Relaxed structures from a DFT study of N on O's site in Pb2ZrTiO6 (R3m)

They can include metastable forms and reference structures, such as a clean host or a free molecule. Learned potentials proposed many of the starting structures, and made any amorphous part.

A periodic cell (NO77Pb26Ti13Zr13, charge +2, atomic moments summing to 0.7 μB), relaxed in r2SCAN:
130
Lattice="11.4679 -3.3105 4.7477 8.6009 1.6552 -9.4954 2.867 8.2762 9.4954" pbc="T T T"
O 9.947 2.474 -7.555
Ti 8.547 1.679 -6.227
O 7.112 0.835 -5.33
O 9.99 0.832 -5.306
O 12.861 0.827 -5.312
O 15.699 0.755 -5.304
O 8.548 3.309 -5.275
Pb 11.389 3.325 -4.757
Zr 11.377 0.021 -3.874
Zr 17.137 -0.028 -3.896
Zr 8.502 4.989 -3.843
O 15.683 -0.97 -2.903
O 18.717 -0.817 -2.861
O 13 -0.735 -2.89
O 5.678 1.763 -2.893
O 11.443 1.781 -2.868
O 10.085 4.126 -2.875
O 17.191 1.732 -2.846
O 7.078 4.05 -2.802
O 12.784 4.117 -2.843
Pb 14.171 1.591 -2.488
Pb 8.45 1.719 -2.436
Pb 11.436 6.601 -2.442
Ti 14.294 -1.698 -1.536
Ti 11.403 3.316 -1.506
Ti 17.133 3.316 -1.5
Ti 5.677 3.363 -1.467
O 14.39 0.017 -0.613
O 4.262 2.463 -0.589
O 12.842 2.467 -0.582
O 9.949 2.565 -0.567
O 12.873 7.442 -0.55
O 10.052 7.487 -0.592
O 2.86 0.001 -0.494
O 8.631 0.001 -0.528
O 18.578 2.447 -0.546
O 7.113 2.461 -0.548
O 15.757 2.566 -0.498
O 11.403 4.976 -0.55
O 17.27 4.967 -0.548
Pb 11.398 -0.072 -0.054
Pb 8.641 4.865 -0.093
Pb 14.235 4.972 -0.071
Pb 5.637 0.024 -0.047
Pb 17.119 -0.039 -0.035
Zr 14.25 1.607 0.818
Zr 8.55 1.636 0.898
Zr 2.802 1.687 0.901
Zr 11.389 6.627 0.886
Zr 17.144 6.646 0.88
O 3.038 3.551 1.82
O 11.366 -1.559 1.892
O 12.809 0.731 1.876
O 4.365 0.84 1.902
O 7.064 0.761 1.918
O 10.136 0.883 1.921
O 15.846 0.864 1.886
O 8.557 3.443 1.859
O 14.298 3.381 1.856
O 20.029 3.444 1.874
O 15.694 5.652 1.856
O 9.846 5.789 1.877
O 12.972 5.786 1.857
O 18.761 5.868 1.858
O 11.443 8.401 1.868
Pb 16.845 3.311 2.041
N 7.161 5.818 1.983
Pb 8.534 -1.735 2.263
Pb 14.343 -1.738 2.32
Pb 5.627 3.11 2.278
Pb 11.401 3.206 2.3
O 5.841 5.619 2.282
Pb 8.589 8.279 2.321
Pb 14.217 8.327 2.294
Ti 11.404 -0.047 3.231
Ti 14.214 5.007 3.219
Ti 20.09 4.979 3.184
Ti 5.688 -0.018 3.257
Ti 8.613 4.904 3.326
O 15.653 4.094 4.139
O 20.19 6.663 4.132
O 12.905 -0.787 4.197
O 10.015 -0.748 4.233
O 5.731 1.615 4.241
O 11.61 1.654 4.187
O 10.061 4.042 4.202
O 4.262 4.123 4.173
O 7.197 4.106 4.236
O 12.848 4.192 4.166
O 18.678 4.26 4.193
O 8.629 6.579 4.242
O 14.335 6.638 4.17
O 17.138 1.651 4.257
Pb 14.118 1.529 4.471
Pb 8.549 1.667 4.731
Pb 5.663 6.598 4.73
Pb 11.391 6.596 4.731
Pb 22.864 6.585 4.688
Pb 17.079 6.787 4.66
Zr 17.213 3.521 5.31
Zr 5.691 3.315 5.618
Zr 8.551 8.257 5.638
Zr 11.495 3.283 5.654
O 10.017 2.359 6.635
O 7.275 2.486 6.644
O 13.224 2.555 6.567
O 5.71 5.072 6.646
O 11.445 5.051 6.63
O 17.012 5.083 6.592
O 10.124 7.444 6.642
O 7.077 7.432 6.714
O 12.819 7.356 6.65
O 4.366 7.452 6.68
Pb 11.174 -0.097 7.015
Pb 14.203 5.023 7.028
Pb 8.514 4.952 7.056
Ti 14.202 1.58 8.047
Ti 5.685 6.62 8.023
Ti 11.409 6.644 8.009
O 14.505 3.312 8.844
O 18.583 5.745 8.909
O 7.131 5.761 8.936
O 9.998 5.826 8.936
O 12.863 5.767 8.925
O 15.706 5.912 8.944
O 12.852 0.854 8.954
Pb 11.333 3.355 9.432
Zr 14.323 4.947 10.342
O 12.829 4.055 11.319
O 8.524 6.735 11.38

A periodic cell (NO77Pb26Ti13Zr13, charge +5), relaxed in r2SCAN:
130
Lattice="11.4679 -3.3105 4.7477 8.6009 1.6552 -9.4954 2.867 8.2762 9.4954" pbc="T T T"
O 9.884 2.482 -7.641
Ti 8.62 1.638 -6.239
O 13.001 0.733 -5.299
O 10.095 0.925 -5.296
O 8.532 3.326 -5.33
O 7.252 0.809 -5.208
Pb 11.544 3.329 -4.764
Zr 11.53 -0.004 -3.892
Zr 17.233 0.024 -3.856
Zr 8.635 4.931 -3.94
O 12.942 -1.056 -2.895
O 15.653 -0.813 -2.868
O 17.278 1.772 -2.881
O 10.119 4.07 -2.869
O 18.65 -0.967 -2.814
O 11.517 1.743 -2.848
O 12.867 4.125 -2.847
O 7.077 4.182 -2.812
Pb 8.791 1.539 -2.631
O 5.993 1.724 -2.63
Pb 14.381 1.736 -2.473
Pb 11.696 6.658 -2.5
Ti 5.574 3.412 -1.631
Ti 14.383 -1.68 -1.505
Ti 11.47 3.299 -1.485
Ti 17.241 3.35 -1.508
O 8.444 0.009 -0.653
Pb 8.87 5.361 -0.682
O 14.191 0.008 -0.6
O 15.791 2.422 -0.607
O 10.011 2.45 -0.568
O 11.383 4.971 -0.566
O 10.047 7.458 -0.593
O 15.863 -2.298 -0.485
O 2.814 -0.007 -0.549
O 4.375 2.494 -0.5
O 12.907 2.547 -0.53
O 18.605 2.501 -0.515
O 17.151 4.955 -0.534
O 12.939 7.373 -0.524
Pb 17.305 0.039 -0.164
Pb 11.73 -0.111 -0.126
Pb 5.709 -0.035 -0.054
O 7.219 2.919 -0.069
Pb 14.31 5.035 -0.079
Zr 8.768 1.357 0.779
Zr 14.366 1.692 0.821
Zr 2.859 1.619 0.862
N 7.432 3.805 0.862
Zr 11.399 6.607 0.917
Zr 17.183 6.614 0.888
O 8.356 3.424 1.685
O 15.818 0.63 1.814
O 7.111 0.812 1.83
O 9.658 5.805 1.817
O 11.635 -1.555 1.881
O 4.358 0.736 1.916
O 12.808 0.882 1.876
O 2.891 3.386 1.906
O 14.337 3.393 1.905
O 20.045 3.365 1.915
O 12.868 5.639 1.878
O 18.641 5.656 1.947
O 15.582 5.836 1.869
O 11.512 8.339 1.921
O 10.117 0.687 1.973
Pb 17.417 3.305 2.137
Pb 11.745 3.2 2.232
Pb 8.597 -1.663 2.323
Pb 14.257 -1.735 2.269
Pb 5.344 3.287 2.347
Pb 14.341 8.313 2.287
Pb 8.582 8.414 2.291
Ti 5.782 0.021 3.22
Ti 14.287 5.028 3.208
Ti 20.075 5.057 3.217
Ti 11.501 -0.026 3.265
Ti 8.726 5.056 3.376
O 7.102 4.275 3.986
O 17.026 1.745 4.079
O 12.905 4.097 4.146
O 14.172 6.66 4.147
O 10.118 -0.923 4.21
O 7.228 -0.797 4.164
O 12.986 -0.771 4.185
O 5.707 1.645 4.193
O 11.476 1.629 4.217
O 18.735 4.001 4.24
O 4.228 4.12 4.242
O 20.01 6.62 4.206
O 8.471 6.684 4.178
O 10.007 4.177 4.265
O 15.736 4.341 4.288
Pb 8.66 1.627 4.723
Pb 14.312 1.566 4.662
Pb 5.796 6.651 4.666
Pb 11.533 6.679 4.697
Pb 17.242 6.77 4.657
Zr 17.035 3.429 5.424
Zr 5.785 3.329 5.591
Zr 11.521 3.298 5.62
Zr 8.633 8.35 5.707
O 7.296 2.433 6.577
O 13.055 2.433 6.613
O 5.764 5.067 6.634
O 11.628 5.064 6.634
O 10.05 7.237 6.615
O 7.037 7.482 6.634
O 12.752 7.541 6.595
O 15.826 2.377 6.675
O 10.006 2.459 6.677
O 17.442 4.926 6.743
O 4.323 7.34 6.678
Pb 11.52 -0.003 7.009
Pb 14.326 5.013 7.042
Pb 8.61 5.013 7.051
Ti 14.305 1.716 8.002
Ti 11.46 6.533 7.957
Ti 5.746 6.623 7.999
O 12.859 0.874 8.906
O 14.286 3.332 8.943
O 10.1 5.693 8.947
O 7.22 5.851 8.919
O 12.958 5.883 8.917
O 15.826 5.77 8.967
Pb 11.485 3.291 9.415
Pb 2.885 8.258 9.464
Zr 14.335 4.962 10.38
O 12.742 4.157 11.374
O 8.687 6.718 11.367

A periodic cell (NO77Pb26Ti13Zr13, charge +4, atomic moments summing to 0.8 μB), relaxed in r2SCAN:
130
Lattice="11.4679 -3.3105 4.7477 8.6009 1.6552 -9.4954 2.867 8.2762 9.4954" pbc="T T T"
O 9.896 2.538 -7.564
Ti 8.61 1.601 -6.236
O 12.939 0.7 -5.278
O 7.158 0.777 -5.326
O 15.724 0.755 -5.278
O 10.04 0.877 -5.266
O 8.454 3.302 -5.318
Pb 11.572 3.228 -4.781
Zr 17.148 -0.065 -3.864
Zr 8.696 4.887 -3.909
Zr 11.472 -0.051 -3.837
O 15.637 -1.105 -2.929
O 18.676 -0.916 -2.862
O 5.822 1.75 -2.92
O 10.16 4.04 -2.874
O 7.07 4.188 -2.874
O 11.529 1.697 -2.825
O 17.224 1.677 -2.829
O 12.878 4.042 -2.84
Pb 14.301 1.869 -2.462
Pb 8.57 1.502 -2.449
Pb 11.561 6.624 -2.43
Ti 5.726 3.197 -1.539
Ti 11.471 3.278 -1.491
Ti 17.187 3.337 -1.549
Ti 14.322 -1.568 -1.442
O 14.281 0.005 -0.56
O 4.337 2.366 -0.589
O 7.207 2.428 -0.622
O 17.163 4.95 -0.553
O 11.389 4.964 -0.564
O 10.13 7.535 -0.638
O 2.808 -0.011 -0.479
O 8.602 -0.011 -0.516
O 10.011 2.53 -0.52
O 12.889 2.492 -0.542
O 15.75 2.521 -0.537
O 12.929 7.377 -0.497
O 18.528 2.517 -0.434
Pb 8.701 4.732 -0.267
Pb 5.702 -0.084 -0.068
Pb 17.293 -0.066 -0.083
Pb 14.248 4.996 -0.064
Pb 11.466 0.017 -0.011
Pb 11.447 9.874 -0.05
Zr 2.862 1.639 0.921
Zr 8.568 1.64 0.901
Zr 14.387 1.657 0.892
Zr 11.326 6.595 0.892
Zr 17.16 6.584 0.904
Pb 17.528 3.144 1.676
O 20.042 3.386 1.821
O 2.985 3.484 1.825
O 8.375 3.523 1.798
O 9.678 5.828 1.836
O 11.463 -1.55 1.899
O 4.349 0.74 1.943
O 7.044 0.83 1.939
O 10.096 0.819 1.941
O 12.792 0.829 1.87
O 15.859 0.764 1.92
O 14.176 3.413 1.881
O 12.844 5.725 1.87
O 18.694 5.703 1.879
O 15.542 5.836 1.854
O 11.505 8.372 1.884
Pb 11.629 3.149 2.239
Pb 8.58 -1.734 2.263
Pb 14.329 -1.726 2.334
Pb 5.75 3.184 2.268
Pb 14.253 8.229 2.283
Pb 8.571 8.324 2.298
N 5.74 6.364 2.386
Ti 11.419 -0.056 3.243
Ti 5.722 -0.01 3.232
Ti 14.188 5.01 3.171
Ti 20.14 4.988 3.172
Ti 8.687 4.873 3.314
O 7.125 4.124 4.133
O 20.102 6.63 4.122
O 10.042 -0.811 4.247
O 12.954 -0.755 4.193
O 5.679 1.602 4.227
O 11.576 1.638 4.206
O 4.25 4.105 4.22
O 9.993 4.087 4.243
O 18.787 4.103 4.195
O 12.802 4.181 4.17
O 15.613 4.242 4.154
O 8.445 6.57 4.169
O 14.164 6.651 4.151
O 17.286 1.473 4.303
Pb 17.159 6.878 4.537
Pb 14.109 1.467 4.557
Pb 8.616 1.582 4.722
Pb 11.524 6.573 4.729
Zr 17.132 3.337 4.89
Pb 5.789 6.639 4.888
Zr 5.748 3.349 5.587
Zr 8.601 8.235 5.599
Zr 11.51 3.272 5.657
O 7.24 2.356 6.593
O 9.976 2.367 6.643
O 13.147 2.496 6.577
O 15.845 7.155 6.567
O 12.783 7.4 6.647
O 15.955 2.65 6.749
O 5.762 5.039 6.708
O 11.467 5.036 6.659
O 10.083 7.379 6.667
O 7.078 7.475 6.723
O 17.322 4.407 6.775
O 4.327 7.384 6.75
Pb 11.326 -0.189 6.976
Pb 14.315 4.928 7.036
Pb 8.642 5.028 7.087
Ti 14.276 1.58 8.034
Ti 11.472 6.591 8.031
Ti 5.713 6.61 8.088
O 12.859 0.786 8.874
O 14.299 3.27 8.95
O 15.794 5.747 8.933
O 12.902 5.786 8.946
O 18.619 5.814 8.937
O 10.038 5.768 8.957
O 7.216 5.857 8.955
Pb 11.531 3.341 9.395
Zr 14.375 4.953 10.349
O 12.78 4.122 11.309
O 8.657 6.697 11.396

A periodic cell (NO35Pb12Ti6Zr6, charge -1), relaxed in r2SCAN:
60
Lattice="5.7339 -6.621 -4.7477 -2.867 8.2762 -4.7477 5.7339 6.621 4.7477" pbc="T T T"
O 4.187 2.489 -7.613
Ti 2.918 1.67 -6.273
O 4.382 0.872 -5.353
O 5.706 -1.682 -5.337
O 2.784 3.25 -5.285
O 4.468 5.606 -5.267
O 7.337 5.825 -5.305
O 1.579 5.884 -5.34
Pb 0.069 3.332 -4.799
Pb 5.8 3.373 -4.826
Zr 5.749 -0.01 -3.908
Zr 8.651 4.918 -3.888
Zr 2.929 4.959 -3.892
O 3.055 -3.245 -2.861
O 4.21 -0.839 -2.903
O 0.22 1.717 -2.858
O 5.935 1.734 -2.895
O 1.365 4.152 -2.899
O 7.076 4.153 -2.878
O 3.024 6.686 -2.878
O 8.75 6.669 -2.884
O 1.485 8.901 -2.886
O 7.184 8.866 -2.857
O 4.218 9.083 -2.871
N 7.27 -0.988 -2.848
O 4.362 3.932 -2.844
Pb 5.737 -3.157 -2.501
Pb 8.443 1.52 -2.493
Pb 2.845 1.718 -2.464
Pb 0.022 6.606 -2.476
Pb 5.805 6.676 -2.479
Ti 8.564 -1.653 -1.569
Ti 2.881 -1.672 -1.518
Ti -0.017 3.272 -1.513
Ti 5.754 3.304 -1.507
Ti 2.913 8.256 -1.53
O 2.842 -0.026 -0.581
O 7.268 2.478 -0.592
O 1.578 2.596 -0.577
O 1.538 7.328 -0.588
O 7.286 7.299 -0.562
O 4.401 7.488 -0.56
O 2.81 9.869 -0.561
O 8.656 -0.041 -0.535
O 4.441 2.337 -0.547
O 10.196 2.371 -0.491
O 5.759 4.902 -0.535
O 4.467 12.284 -0.522
Pb 11.365 -0.088 -0.084
Pb 5.703 0.028 -0.073
Pb 2.784 4.959 -0.055
Pb 8.588 5.002 -0.082
Zr 2.855 1.61 0.853
Zr 8.616 1.656 0.865
Zr 5.766 6.607 0.852
O 3.102 3.324 1.902
O 7.25 5.607 1.88
O 4.307 5.742 1.917
O 4.405 10.571 1.888
Pb 5.633 3.391 2.265

A periodic cell (NO77Pb26Ti13Zr13, charge -1), relaxed in r2SCAN:
130
Lattice="11.4679 -3.3105 4.7477 8.6009 1.6552 -9.4954 2.867 8.2762 9.4954" pbc="T T T"
O 9.981 2.463 -7.609
Ti 8.62 1.618 -6.231
O 7.24 0.784 -5.278
O 12.964 0.77 -5.302
O 15.828 0.819 -5.311
O 10.109 0.851 -5.313
O 8.611 3.29 -5.305
Pb 11.51 3.251 -4.772
Zr 11.485 -0.038 -3.863
Zr 17.244 -0.028 -3.855
Zr 8.649 4.937 -3.851
O 12.996 -0.951 -2.862
O 15.695 -0.85 -2.858
O 18.761 -0.914 -2.859
O 11.544 1.724 -2.871
O 17.286 1.724 -2.856
O 10.139 4.013 -2.85
O 7.102 4.096 -2.867
O 12.827 4.095 -2.874
O 5.829 1.732 -2.848
Pb 8.665 1.649 -2.422
Pb 14.392 1.638 -2.431
Pb 11.52 6.591 -2.416
Ti 14.364 -1.672 -1.494
Ti 5.773 3.289 -1.49
Ti 11.514 3.286 -1.485
Ti 17.245 3.281 -1.487
O 2.875 -0.02 -0.559
O 8.592 -0.018 -0.566
O 14.344 -0.034 -0.559
O 4.368 2.421 -0.56
O 10.121 2.39 -0.559
O 15.837 2.409 -0.555
O 12.976 2.472 -0.573
O 18.709 2.485 -0.564
O 11.526 4.939 -0.562
O 17.22 4.935 -0.559
O 10.096 7.439 -0.553
O 12.963 7.401 -0.567
O 7.241 2.526 -0.534
Pb 5.772 -0.028 -0.009
Pb 11.511 -0.011 -0.018
Pb 17.251 -0.014 -0.021
Pb 14.374 4.941 -0.012
Pb 8.557 4.98 0.013
Zr 2.92 1.641 0.897
Zr 8.642 1.627 0.891
Zr 14.37 1.633 0.895
Zr 11.513 6.605 0.89
Zr 17.246 6.599 0.888
O 11.561 -1.596 1.896
O 4.41 0.701 1.888
O 10.149 0.69 1.874
O 15.873 0.704 1.879
O 7.117 0.769 1.89
O 12.854 0.752 1.885
O 8.788 3.332 1.94
O 2.98 3.392 1.891
O 14.447 3.383 1.885
O 20.16 3.387 1.877
N 7.291 5.656 1.917
O 10.045 5.724 1.919
O 13.027 5.691 1.886
O 18.751 5.685 1.884
O 15.714 5.752 1.873
O 11.581 8.359 1.889
Pb 8.631 -1.662 2.336
Pb 14.364 -1.663 2.329
Pb 17.219 3.309 2.317
Pb 5.779 3.424 2.305
Pb 11.379 3.36 2.322
Pb 8.512 8.165 2.305
Pb 14.367 8.263 2.324
Ti 8.564 4.975 3.223
Ti 5.771 -0.006 3.265
Ti 11.51 -0.019 3.259
Ti 14.364 4.942 3.26
Ti 20.116 4.942 3.259
O 10.094 -0.891 4.184
O 12.966 -0.825 4.191
O 5.739 1.616 4.212
O 11.479 1.619 4.193
O 17.185 1.641 4.167
O 7.278 4.019 4.248
O 13.007 4.073 4.228
O 18.699 4.077 4.17
O 4.405 4.189 4.167
O 10.172 4.159 4.206
O 15.845 4.165 4.158
O 8.668 6.601 4.229
O 14.359 6.609 4.178
O 20.081 6.589 4.194
Pb 8.626 1.663 4.719
Pb 14.345 1.66 4.717
Pb 11.411 6.54 4.698
Pb 5.739 6.617 4.728
Pb 17.226 6.621 4.715
Zr 5.772 3.284 5.638
Zr 11.492 3.285 5.632
Zr 17.237 3.292 5.631
Zr 8.64 8.262 5.642
O 9.953 2.445 6.632
O 13 2.351 6.642
O 15.675 2.466 6.615
O 5.81 5.038 6.64
O 17.314 5.056 6.621
O 4.407 7.338 6.629
O 10.129 7.314 6.636
O 7.103 7.409 6.638
O 12.83 7.41 6.65
O 7.254 2.351 6.655
O 11.564 5.031 6.652
Pb 11.505 -0.048 7.073
Pb 14.34 4.947 7.066
Pb 8.642 4.954 7.065
Ti 14.361 1.636 8
Ti 5.781 6.604 8.005
Ti 11.507 6.604 8.002
O 12.98 0.759 8.946
O 14.336 3.29 8.931
O 10.089 5.737 8.931
O 15.826 5.723 8.929
O 7.233 5.8 8.93
O 12.959 5.802 8.942
O 18.687 5.773 8.93
Pb 11.501 3.286 9.477
Pb 2.92 8.266 9.49
Zr 14.365 4.945 10.389
O 12.839 4.09 11.386
O 8.686 6.691 11.38

A periodic cell (NO35Pb12Ti6Zr6, charge +3, atomic moments summing to 1.6 μB), relaxed in r2SCAN:
60
Lattice="5.7339 -6.621 -4.7477 -2.867 8.2762 -4.7477 5.7339 6.621 4.7477" pbc="T T T"
O 4.26 2.357 -7.599
Ti 2.844 1.691 -6.292
O 4.273 0.825 -5.27
O 2.841 3.306 -5.329
O 1.449 5.739 -5.294
O 7.285 5.755 -5.304
O 4.386 5.828 -5.177
O 5.838 -1.768 -5.101
Pb 5.913 3.251 -4.807
Zr 5.564 0.037 -4.041
Zr 2.771 4.871 -3.842
Zr 8.72 4.973 -3.847
O 7.07 4.12 -2.862
O 2.745 6.685 -2.861
O 7.274 9.059 -2.881
O 4.286 -0.947 -2.81
O 5.766 1.675 -2.801
O 1.368 3.96 -2.787
O 4.333 4.056 -2.849
O 8.541 6.695 -2.836
O 1.401 9.047 -2.786
O 4.166 9.073 -2.837
Pb 5.366 -3.442 -2.673
Pb 8.892 1.707 -2.595
Pb 0.106 6.897 -2.617
Pb 5.902 6.48 -2.513
Pb 3.188 11.427 -2.483
Pb 2.894 1.694 -2.424
Ti 9.015 -1.657 -1.623
Ti 5.795 3.226 -1.564
Ti 2.924 -1.641 -1.485
Ti 2.918 8.215 -1.481
N 6.827 -1.718 -1.397
Ti 0.026 3.349 -1.446
O 8.677 -0.037 -0.656
O 1.394 2.329 -0.556
O 5.676 4.962 -0.592
O 4.274 7.383 -0.557
O 7.145 7.474 -0.579
O 2.925 -0.057 -0.468
O 4.269 2.5 -0.538
O 7.142 2.54 -0.481
O 10.026 2.487 -0.518
O 1.438 7.424 -0.469
O 2.891 9.873 -0.496
O 4.381 12.345 -0.527
Pb 3.175 5 -0.383
Pb 0.155 0.047 -0.093
Pb 8.592 4.748 -0.093
Pb 5.73 9.857 -0.088
Pb 5.503 0.117 -0.034
Zr 8.571 1.477 0.762
Zr 5.885 6.6 0.826
Zr 2.829 1.81 0.928
O 4.156 5.825 1.759
O 8.622 3.309 1.858
O 2.783 3.55 1.898
O 7.272 5.686 1.932
O 5.628 8.306 1.877
O 4.394 10.663 1.987

A periodic cell (NO35Pb12Ti6Zr6, atomic moments summing to 0.7 μB), relaxed in r2SCAN:
60
Lattice="5.7339 -6.621 -4.7477 -2.867 8.2762 -4.7477 5.7339 6.621 4.7477" pbc="T T T"
O 4.159 2.466 -7.642
Ti 2.858 1.682 -6.277
O 4.276 0.844 -5.352
O 5.694 -1.681 -5.288
O 2.777 3.297 -5.319
O 7.2 5.706 -5.324
O 1.494 5.869 -5.34
O 4.389 5.662 -5.234
Pb 5.768 3.455 -4.843
Zr 5.666 0.062 -3.948
Zr 2.875 4.952 -3.879
Zr 8.616 4.997 -3.889
O 4.131 -0.813 -2.905
O 1.285 4.134 -2.885
O 7.079 4.051 -2.89
O 2.825 6.701 -2.889
O 8.591 6.715 -2.883
O 4.213 9.014 -2.862
O 7.17 8.954 -2.885
N 7.189 -0.99 -2.815
O 5.744 1.695 -2.824
O 4.331 3.989 -2.846
O 1.458 9.014 -2.841
Pb 5.771 -3.2 -2.454
Pb 8.62 1.837 -2.487
Pb 0.077 6.674 -2.48
Pb 5.76 6.734 -2.468
Pb 2.947 1.692 -2.448
Ti 2.882 -1.642 -1.519
Ti 8.601 -1.64 -1.494
Ti 0.016 3.318 -1.503
Ti 5.729 3.326 -1.511
Ti 2.868 8.309 -1.518
O 2.842 -0.004 -0.562
O 8.541 -0.031 -0.571
O 10.066 2.413 -0.555
O 1.438 2.484 -0.585
O 7.192 2.509 -0.57
O 5.73 4.94 -0.564
O 1.436 7.392 -0.581
O 4.274 7.399 -0.559
O 7.167 7.41 -0.566
O 4.333 2.432 -0.539
O 2.868 9.874 -0.525
O 4.355 12.361 -0.545
Pb 5.696 0.024 -0.062
Pb -0.009 0.066 -0.06
Pb 8.58 4.994 -0.073
Pb 2.882 5.099 -0.071
Pb 5.732 9.956 -0.049
Zr 2.855 1.686 0.859
Zr 8.582 1.68 0.855
Zr 5.741 6.64 0.862
O 2.802 3.419 1.869
O 8.642 3.405 1.876
O 4.272 5.668 1.901
O 7.188 5.654 1.891
O 5.735 8.374 1.863
O 4.313 10.621 1.909
Pb 5.733 3.478 2.271

A periodic cell (NO35Pb12Ti6Zr6, atomic moments summing to 0.7 μB), relaxed in r2SCAN:
60
Lattice="5.7339 -6.621 -4.7477 -2.867 8.2762 -4.7477 5.7339 6.621 4.7477" pbc="T T T"
O 4.208 2.443 -7.586
Ti 2.853 1.681 -6.265
O 5.711 -1.629 -5.352
O 4.287 0.851 -5.322
O 2.822 3.322 -5.316
O 1.469 5.828 -5.315
O 4.329 5.804 -5.327
O 7.258 5.811 -5.297
Pb 0.021 3.319 -4.783
Pb 5.754 3.321 -4.785
Zr 5.669 0.032 -3.938
Zr 8.606 4.939 -3.871
Zr 2.877 4.985 -3.886
O 4.278 -0.891 -2.851
O 5.779 1.778 -2.897
O 1.376 4.117 -2.872
O 4.383 4.075 -2.864
O 2.89 6.732 -2.865
O 8.638 6.704 -2.866
O 7.233 9.019 -2.859
O 1.542 9.069 -2.882
N 7.324 -0.837 -2.847
O 7.09 4.101 -2.849
O 4.239 9.048 -2.835
Pb 5.591 -3.277 -2.47
Pb 8.429 1.551 -2.464
Pb -0.057 6.565 -2.486
Pb 2.803 1.713 -2.442
Pb 5.741 6.7 -2.44
Ti 2.825 -1.652 -1.498
Ti 8.615 -1.661 -1.487
Ti -0.045 3.293 -1.504
Ti 5.71 3.335 -1.507
Ti 2.871 8.249 -1.499
O 2.887 0.018 -0.567
O 4.328 2.477 -0.557
O 7.176 2.459 -0.57
O 1.448 7.449 -0.555
O 7.177 7.429 -0.562
O 2.833 9.929 -0.566
O 8.696 -0.015 -0.499
O 10.095 2.476 -0.506
O 1.495 2.578 -0.543
O 5.752 4.958 -0.54
O 4.318 7.467 -0.542
O 4.379 12.395 -0.504
Pb 11.357 -0.054 -0.056
Pb 5.669 0.018 -0.053
Pb 2.795 4.867 -0.061
Pb 8.56 4.977 -0.045
Zr 2.821 1.624 0.879
Zr 8.57 1.659 0.87
Zr 5.719 6.616 0.883
O 3.037 3.374 1.904
O 8.696 3.406 1.895
O 7.282 5.735 1.881
O 4.212 5.795 1.908
O 5.836 8.373 1.909
O 4.417 10.696 1.89
Pb 5.586 3.225 2.276

A periodic cell (NO35Pb12Ti6Zr6, atomic moments summing to 0.7 μB), relaxed in r2SCAN:
60
Lattice="5.7339 -6.621 -4.7477 -2.867 8.2762 -4.7477 5.7339 6.621 4.7477" pbc="T T T"
O 4.269 2.411 -7.587
Ti 2.812 1.682 -6.256
O 5.666 -1.619 -5.331
O 4.276 0.85 -5.335
O 2.91 3.356 -5.313
O 1.469 5.839 -5.325
O 4.333 5.85 -5.297
O 7.251 5.813 -5.308
Pb 2.883 -1.635 -4.789
Pb 5.662 3.363 -4.802
Zr 5.686 0.069 -3.924
Zr 2.813 4.984 -3.881
Zr 8.569 4.972 -3.869
O 4.238 -0.835 -2.869
O 5.621 1.818 -2.903
O 4.407 4.195 -2.871
O 2.934 6.743 -2.867
O 8.624 6.738 -2.859
O 1.553 9.07 -2.881
O 7.309 9.148 -2.856
N 7.301 -0.818 -2.825
O 1.35 4.1 -2.847
O 7.107 4.056 -2.846
O 4.257 9.058 -2.834
Pb 5.612 -3.315 -2.461
Pb 5.55 6.602 -2.471
Pb -0.14 6.67 -2.487
Pb 2.879 1.66 -2.436
Pb 8.611 1.686 -2.426
Ti 2.828 -1.641 -1.502
Ti 8.603 -1.621 -1.48
Ti -0.007 3.338 -1.497
Ti 5.726 3.33 -1.508
Ti 2.84 8.293 -1.503
O 2.892 0.036 -0.579
O 7.148 2.448 -0.567
O 4.295 2.511 -0.572
O 10.02 2.52 -0.566
O 5.74 4.979 -0.558
O 1.43 7.479 -0.554
O 4.295 7.461 -0.55
O 2.889 9.95 -0.569
O 8.729 0.011 -0.486
O 1.426 2.546 -0.515
O 7.176 7.503 -0.524
O 4.362 12.426 -0.511
Pb 5.714 0.022 -0.063
Pb 11.4 -0.007 -0.052
Pb 2.815 4.938 -0.023
Pb 5.658 9.923 -0.034
Zr 2.844 1.66 0.877
Zr 8.579 1.669 0.882
Zr 5.733 6.633 0.869
O 2.999 3.389 1.92
O 8.692 3.437 1.884
O 7.256 5.748 1.897
O 4.208 5.789 1.89
O 5.72 8.385 1.897
O 4.383 10.715 1.874
Pb 5.609 3.308 2.291

A periodic cell (NO35Pb12Ti6Zr6, charge +2, atomic moments summing to 0.7 μB), relaxed in r2SCAN:
60
Lattice="5.7339 -6.621 -4.7477 -2.867 8.2762 -4.7477 5.7339 6.621 4.7477" pbc="T T T"
O 4.309 2.403 -7.563
O 1.601 2.518 -7.571
O 2.979 0.109 -7.536
Ti 2.867 1.673 -6.229
O 4.14 6.425 -6.026
O 4.376 0.905 -5.261
O 3.011 3.401 -5.321
O 1.471 5.84 -5.303
O 5.648 -1.653 -5.215
O 7.207 5.752 -5.238
Pb 2.993 -1.752 -4.815
Pb 5.659 3.246 -4.808
Zr 5.738 -0.013 -3.893
Zr 2.68 4.905 -3.855
Zr 8.586 4.983 -3.825
O 4.445 4.296 -3.004
O 4.158 -0.762 -2.866
O 5.642 1.78 -2.851
O 2.983 6.738 -2.925
O 7.128 4.074 -2.765
O 1.525 9.086 -2.793
O 4.23 9.133 -2.794
O 1.372 4.082 -2.711
Pb 5.455 -3.486 -2.6
Pb 3.015 1.516 -2.466
Pb 8.862 1.741 -2.531
Pb 5.563 6.501 -2.519
Pb -0.153 6.722 -2.471
Pb 2.973 11.4 -2.464
N 7.074 -1.067 -2.383
Ti 8.946 -1.56 -1.613
Ti 2.833 -1.668 -1.484
Ti 0.035 3.318 -1.46
Ti 5.829 3.279 -1.521
Ti 2.867 8.229 -1.477
O 4.229 2.582 -0.607
O 5.629 4.996 -0.574
O 4.369 7.484 -0.594
O 2.922 0.013 -0.516
O 8.817 0.009 -0.527
O 7.101 2.497 -0.461
O 9.982 2.559 -0.535
O 7.262 7.517 -0.468
O 2.973 9.903 -0.499
O 4.362 12.39 -0.493
O 1.335 2.453 -0.437
O 1.52 7.406 -0.448
Pb 3.148 4.857 -0.221
Pb 5.52 9.871 -0.117
Pb 5.544 0.014 -0.027
Pb 0.096 0.05 -0.031
Zr 8.579 1.569 0.833
Zr 5.873 6.641 0.838
Zr 2.866 1.725 0.906
O 4.192 5.898 1.78
O 8.691 3.399 1.894
O 3.046 3.483 1.868
O 5.627 8.369 1.917
O 4.384 10.698 1.909
O 7.221 5.722 1.976
